Relaxed structures: Ir

In pure Ir, a fraction x of the Ir atoms was replaced by Ru. Every composition used one cell of 4 atoms, and the atoms and the lattice relaxed.

Ir (Fm-3m), relaxed in r2SCAN+rVV10 (VASP):
{"group": "Fm-3m", "cell": {"a": 3.846}, "sites": [["Ir", "4a", 0, 0, 0]]}

RuIr3 (Pm-3m), relaxed in PBE (VASP):
{"group": "Pm-3m", "cell": {"a": 3.854}, "sites": [["Ir", "3c", 0, 0.5, 0.5], ["Ru", "1a", 0, 0, 0]]}

RuIr (P4/mmm), relaxed in PBE (VASP):
{"group": "P4/mmm", "cell": {"a": 2.712, "c": 3.845}, "sites": [["Ir", "1d", 0.5, 0.5, 0.5], ["Ru", "1a", 0, 0, 0]]}

RuIr (P4/mmm), relaxed in r2SCAN+rVV10 (VASP):
{"group": "P4/mmm", "cell": {"a": 2.692, "c": 3.817}, "sites": [["Ir", "1d", 0.5, 0.5, 0.5], ["Ru", "1a", 0, 0, 0]]}

Ru3Ir (Pm-3m), relaxed in PBE (VASP):
{"group": "Pm-3m", "cell": {"a": 3.823}, "sites": [["Ir", "1b", 0.5, 0.5, 0.5], ["Ru", "3d", 0, 0, 0.5]]}

Ru (Fm-3m), relaxed in r2SCAN+rVV10 (VASP):
{"group": "Fm-3m", "cell": {"a": 3.778}, "sites": [["Ru", "4a", 0, 0, 0]]}
